Relaxed structures: Mg2Pb3S5

In Mg2Pb3S5, one Pb atom in 12 (site 1 of 2) was replaced by Ga or Bi. All runs used one cell of 40 atoms, in which the atoms and the lattice relaxed.

Mg2Pb3S5 (C2/m), relaxed in HSE06:
{"group": "C2/m", "cell": {"a": 6.892, "b": 3.98, "c": 16.815, "beta": 97.86}, "sites": [["Mg", "4i", 0.1955, 0.5, 0.0864], ["Pb", "2d", 0, 0.5, 0.5], ["Pb", "4i", 0.0938, 0, 0.2814], ["S", "2a", 0, 0, 0], ["S", "4i", 0.1102, 0.5, 0.8307], ["S", "4i", 0.2031, 0, 0.6093]]}

Ga substituting for Pb (site 1 of 2) in Mg2Pb3S5 (C2/m), 1 in 12, relaxed in r2SCAN:
40
Lattice="3.9563 -6.8526 0 -3.9494 -6.8486 0.001 3.954 2.2828 -16.7586" pbc="T T T"
S 1.983 -7.992 -16.743
S 0.013 -4.561 -16.744
S 3.94 -4.565 -16.748
S 1.973 -1.158 -16.748
Mg 1.978 -3.426 -15.358
Mg 3.977 -6.841 -15.33
Mg 5.93 -3.454 -15.328
Mg 3.93 0.01 -15.328
S 3.946 -9.134 -13.895
S 1.975 -5.721 -13.895
S 5.928 -5.714 -13.942
S 3.976 -2.273 -13.905
Pb 1.991 -7.987 -12.061
Pb 0.004 -4.566 -12.041
Pb 3.955 -4.562 -12.041
Pb 1.984 -1.146 -12.041
S 1.971 -3.43 -10.262
S 1.973 -10.302 -10.152
S -0.022 -6.846 -10.152
S 4.009 -6.822 -10.162
Pb 0.009 -9.131 -8.365
Pb 3.957 -9.116 -8.369
Pb 1.997 -5.72 -8.369
Pb -1.934 -5.685 -8.347
S 1.973 -7.997 -6.584
S 0.111 -4.504 -6.47
S 3.856 -4.53 -6.454
S 1.961 -1.248 -6.454
Ga 1.982 -3.424 -5.27
Pb 1.982 -10.252 -4.616
Pb 0.025 -6.863 -4.616
Pb 3.93 -6.868 -4.618
S 0.007 -9.133 -2.837
S -1.977 -5.71 -2.823
S 1.975 -5.716 -2.831
S -0.006 -2.284 -2.831
Mg -0.038 -11.395 -1.479
Mg -1.975 -8.04 -1.479
Mg 1.978 -7.995 -1.5
Mg 0.041 -4.544 -1.479

Ga substituting for Pb (site 1 of 2) in Mg2Pb3S5 (C2/m), 1 in 12, relaxed in PBEsol:
40
Lattice="3.9278 -6.8032 0 -3.9141 -6.7952 -0.002 3.9145 2.26 -16.4685" pbc="T T T"
Mg 3.926 -6.804 -15.055
Mg 1.959 -3.405 -15.063
Mg 5.882 -3.416 -15.055
Mg 3.911 -0.002 -15.055
S 3.926 -9.075 -13.68
S 1.96 -5.669 -13.68
S 5.88 -5.676 -13.701
S 3.93 -2.266 -13.678
Pb 1.973 -7.932 -11.782
Pb -0.007 -4.54 -11.819
Pb 3.927 -4.536 -11.823
Pb 1.963 -1.134 -11.823
S 1.956 -3.406 -10.061
S 1.959 -10.222 -9.996
S -0.017 -6.798 -9.996
S 3.969 -6.779 -9.984
Pb 1.973 -5.662 -8.215
Pb 0.011 -2.264 -8.215
Pb 3.906 -2.28 -8.206
Pb -1.93 -5.65 -8.075
S 1.961 -7.938 -6.464
S 3.835 -4.503 -6.351
S 1.946 -1.23 -6.351
S 0.111 -4.472 -6.336
Ga 1.94 -3.415 -4.744
Pb 1.961 -10.198 -4.618
Pb 0.005 -6.809 -4.618
Pb 3.917 -6.81 -4.618
S -0.046 -9.097 -2.853
S 1.964 -5.595 -2.869
S 0.065 -2.305 -2.869
S -1.957 -5.665 -2.805
Mg -0.011 -11.32 -1.467
Mg -1.953 -7.956 -1.467
Mg 1.966 -7.936 -1.491
Mg 0.025 -4.521 -1.465
S 1.97 -10.196 -0.038
S 0.011 -6.802 -0.038
S 3.921 -6.807 -0.039
S 1.964 -3.402 -0.006

Ga substituting for Pb (site 1 of 2) in Mg2Pb3S5 (C2/m), 1 in 12, relaxed in r2SCAN+rVV10:
40
Lattice="3.9364 -6.818 0 -3.9268 -6.8125 0.0002 3.9304 2.2692 -16.6629" pbc="T T T"
S 1.971 -7.953 -16.651
Mg 1.966 -3.41 -15.262
Mg 3.948 -6.811 -15.243
Mg 5.898 -3.432 -15.243
Mg 3.913 0.006 -15.243
S 5.895 -5.687 -13.875
S 3.929 -9.091 -13.823
S 1.965 -5.688 -13.823
S 3.949 -2.265 -13.83
Pb 1.98 -7.947 -11.959
Pb -0.003 -4.547 -11.971
Pb 3.938 -4.542 -11.974
Pb 1.972 -1.137 -11.974
S 1.96 -3.413 -10.215
S 1.963 -10.248 -10.09
S -0.021 -6.812 -10.09
S 3.985 -6.79 -10.094
Pb 1.984 -5.68 -8.319
Pb 0.009 -2.26 -8.319
Pb 3.926 -2.279 -8.313
Pb -1.926 -5.657 -8.243
S 1.964 -7.956 -6.562
S 0.113 -4.48 -6.412
S 3.838 -4.508 -6.405
S 1.951 -1.241 -6.405
Ga 1.972 -3.407 -5.096
Pb 1.973 -10.205 -4.617
Pb 0.021 -6.825 -4.617
Pb 3.914 -6.831 -4.617
S -0.016 -9.1 -2.846
S -1.965 -5.68 -2.824
S 1.966 -5.659 -2.842
S 0.019 -2.286 -2.842
Mg -0.029 -11.34 -1.477
Mg -1.962 -7.992 -1.477
Mg 1.969 -7.954 -1.5
Mg 0.036 -4.524 -1.476
S -3.922 -6.809 -0.007
S -0.008 -6.814 -0.01
S -1.969 -3.418 -0.01

Bi substituting for Pb (site 1 of 2) in Mg2Pb3S5 (C2/m), 1 in 12, spin-polarized, relaxed in r2SCAN:
40
Lattice="3.9347 -6.8152 0 -3.8853 -6.7866 -0.0251 3.8494 2.2224 -17.2001" pbc="T T T"
S 1.937 -7.968 -17.142
Mg 3.879 -6.847 -15.759
Mg 1.914 -3.439 -15.758
Mg 5.808 -3.462 -15.74
Mg 3.84 -0.054 -15.74
S 5.814 -5.73 -14.507
S 3.886 -9.136 -14.303
S 1.9 -5.697 -14.303
S 3.834 -2.33 -14.331
Pb -0.052 -4.574 -12.474
Pb 1.948 -7.962 -12.354
Pb 3.9 -4.581 -12.444
Pb 1.917 -1.147 -12.444
S 1.91 -3.441 -10.858
S 1.948 -10.215 -10.386
S -0.003 -6.836 -10.386
S 3.885 -6.844 -10.443
Pb 1.957 -5.645 -8.664
Pb 0.025 -2.298 -8.664
Pb 3.849 -2.321 -8.654
Pb 1.934 1.117 -8.641
S 1.954 -7.959 -7.088
S 0.067 -4.505 -6.475
S 3.881 -4.531 -6.438
S 1.951 -1.189 -6.438
Pb 1.994 -10.171 -4.822
Pb 0.058 -6.819 -4.822
Pb 3.892 -6.84 -4.797
Bi 1.967 -3.408 -4.81
S -1.936 -5.661 -3.081
S 0.008 -9.082 -2.833
S 1.986 -5.605 -2.819
S 0.073 -2.293 -2.819
Mg 0.027 -11.317 -1.476
Mg -1.918 -7.948 -1.476
Mg 1.99 -7.938 -1.469
Mg 0.04 -4.52 -1.465
S -3.852 -6.767 -0.066
S -0.011 -6.782 -0.059
S -1.944 -3.434 -0.059

Bi substituting for Pb (site 1 of 2) in Mg2Pb3S5 (C2/m), 1 in 12, spin-polarized, relaxed in PBEsol:
40
Lattice="3.9307 -6.8081 0 -3.8866 -6.7826 -0.0218 3.8545 2.2254 -16.7483" pbc="T T T"
S 1.938 -7.959 -16.753
Mg 3.878 -6.839 -15.317
Mg 1.916 -3.433 -15.316
Mg 5.819 -3.445 -15.306
Mg 3.857 -0.046 -15.306
S 5.825 -5.714 -13.969
S 3.882 -9.112 -13.94
S 1.911 -5.698 -13.94
S 3.856 -2.313 -13.944
Pb -0.03 -4.556 -12.074
Pb 3.883 -4.569 -12.061
Pb 1.915 -1.161 -12.061
Pb 1.94 -7.957 -12.049
S 1.925 -3.427 -10.296
S 1.948 -10.227 -10.192
S -0.022 -6.815 -10.192
S 3.901 -6.825 -10.211
Pb 1.952 -5.674 -8.41
Pb 5.862 -5.693 -8.404
Pb -0.007 -2.28 -8.41
Pb 3.881 -2.298 -8.401
S 1.96 -7.946 -6.626
S 0.063 -4.502 -6.439
S 3.863 -4.523 -6.415
S 1.946 -1.201 -6.415
Pb 1.983 -10.187 -4.724
Pb 0.031 -6.805 -4.724
Pb 3.908 -6.821 -4.714
Bi 1.959 -3.408 -4.738
S -1.935 -5.656 -2.878
S 0.012 -9.071 -2.833
S 1.982 -5.608 -2.831
S 0.065 -2.287 -2.831
Mg 0.047 -11.322 -1.464
Mg -1.92 -7.915 -1.464
Mg 0.015 -4.53 -1.454
Mg 1.983 -7.933 -1.44
S 1.989 -10.2 -0.033
S 0.023 -6.794 -0.033
S 3.93 -6.808 -0.024

Bi substituting for Pb (site 1 of 2) in Mg2Pb3S5 (C2/m), 1 in 12, spin-polarized, relaxed in r2SCAN+rVV10:
40
Lattice="3.9144 -6.7799 0 -3.8672 -6.7526 -0.0245 3.8317 2.2123 -17.1128" pbc="T T T"
S 1.927 -7.928 -17.065
Mg 3.856 -6.814 -15.674
Mg 1.904 -3.42 -15.667
Mg 5.783 -3.438 -15.659
Mg 3.828 -0.053 -15.659
S 5.788 -5.698 -14.424
S 3.822 -2.313 -14.252
S 3.868 -9.086 -14.23
S 1.893 -5.667 -14.23
Pb -0.057 -4.553 -12.399
Pb 3.887 -4.559 -12.373
Pb 1.91 -1.134 -12.373
Pb 1.938 -7.921 -12.275
S 1.902 -3.422 -10.781
S 3.871 -6.805 -10.384
S 1.938 -10.163 -10.338
S -0.004 -6.8 -10.338
Pb -1.941 -5.641 -8.593
Pb 1.947 -5.607 -8.62
Pb 0.032 -2.29 -8.62
Pb 3.822 -2.313 -8.61
S 1.941 -7.919 -7.032
S 0.061 -4.485 -6.459
S 3.864 -4.511 -6.428
S 1.94 -1.178 -6.428
Pb 1.98 -10.113 -4.808
Pb 0.061 -6.788 -4.808
Pb 3.863 -6.81 -4.787
Bi 1.954 -3.392 -4.781
S -1.929 -5.634 -3.057
S 0.004 -9.038 -2.827
S 1.974 -5.576 -2.816
S 0.072 -2.282 -2.816
Mg 0.034 -11.264 -1.474
Mg -1.91 -7.898 -1.474
Mg 1.979 -7.897 -1.456
Mg 0.029 -4.503 -1.462
S -3.837 -6.735 -0.065
S -0.008 -6.749 -0.057
S -1.934 -3.412 -0.057
